Relaxed structures: HfZrCN

One point defect at a time was put into HfZrCN: N vacancy; Zr vacancy. The perfect cell has 32 atoms. Its lattice was held, and the atoms relaxed.

A neutral Zr vacancy in HfZrCN (P4/mmm), 32-atom cell, relaxed in PBEsol (VASP):
{"group": "I4/mmm", "cell": {"a": 9.162, "c": 9.158}, "sites": [["C", "4d", 0, 0.5, 0.25], ["C", "4e", 0, 0, 0.2588], ["C", "8f", 0.25, 0.25, 0.25], ["Hf", "16n", 0, 0.2472, 0.2473], ["N", "8i", 0, 0.2605, 0], ["N", "8j", 0, 0.2511, 0.5], ["Zr", "2b", 0, 0, 0.5], ["Zr", "4c", 0, 0.5, 0], ["Zr", "8h", 0.2447, 0.2447, 0]]}
